Relaxed structures: SnSiO4

One point defect at a time was put into SnSiO4: O vacancy (site 4 of 6); Li interstitial. The perfect cell has 36 atoms. Its lattice was held, and the atoms relaxed.

A neutral O vacancy (site 4 of 6) in SnSiO4 (P2), 36-atom cell, relaxed in PBEsol (VASP):
35
Lattice="-5.7515 4.9852 -0.0904 5.7515 4.9852 0.0904 -0.1427 4.9852 -9.3165" pbc="T T T"
Sn -0.198 11.917 -9.279
O -1.377 13.248 -8.492
O -1.256 8.269 -8.363
O 0.789 5.96 -8.313
O 0.793 10.912 -7.967
O -2.115 10.514 -7.278
O 3.692 10.486 -7.206
Si -1.741 8.943 -6.984
Si 3.98 8.891 -6.962
Sn 1.931 6.415 -6.808
Sn 2.064 11.355 -6.563
O -3.119 8.221 -6.429
O 2.572 8.224 -6.432
O -0.562 3.766 -5.938
O -0.565 8.899 -5.838
O 1.092 5.796 -5.178
O 1.291 10.673 -4.913
Si -0.106 4.79 -4.729
Si -0.03 9.758 -4.556
O -1.438 5.667 -4.343
O -1.218 10.751 -4.04
O 0.459 3.924 -3.455
O 0.414 8.69 -3.385
O -2.75 8.136 -3.005
O 3.047 8.231 -2.787
Sn -2.267 6.275 -2.695
Si 1.684 3.958 -2.352
Sn 3.816 6.482 -2.283
Si 1.605 8.813 -2.259
O -3.945 5.446 -2.092
O 2.139 5.493 -2.023
O -1.003 5.869 -1.268
O 1.186 3.294 -0.962
O 1.205 8.112 -0.865
Sn -0.134 2.062 -0.216

A neutral Li interstitial in SnSiO4 (P2), 36-atom cell, relaxed in PBEsol (VASP):
{"group": "C2", "cell": {"a": 11.504, "b": 9.97, "c": 10.797, "beta": 120.4}, "sites": [["Li", "2a", 0, 0.2699, 0], ["O", "4c", 0.0819, 0.3633, 0.8822], ["O", "4c", 0.0831, 0.8254, 0.8698], ["O", "4c", 0.0887, 0.1525, 0.638], ["O", "4c", 0.0972, 0.8172, 0.4644], ["O", "4c", 0.1012, 0.6292, 0.6375], ["O", "4c", 0.1056, 0.3433, 0.4764], ["O", "4c", 0.1545, 0.6019, 0.2971], ["O", "4c", 0.1633, 0.0465, 0.3347], ["O", "4c", 0.1786, 0.0812, 0.0983], ["O", "4c", 0.1789, 0.2903, 0.2292], ["O", "4c", 0.205, 0.8052, 0.1859], ["O", "4c", 0.2332, 0.5532, 0.1035], ["Si", "2b", 0, 0.249, 0.5], ["Si", "2b", 0, 0.7254, 0.5], ["Si", "4c", 0.2324, 0.135, 0.2612], ["Si", "4c", 0.2456, 0.1455, 0.7679], ["Sn", "4c", 0.0873, 0.4144, 0.2952], ["Sn", "4c", 0.0995, 0.8589, 0.2873], ["Sn", "4c", 0.2303, 0.9301, 0.0189]]}
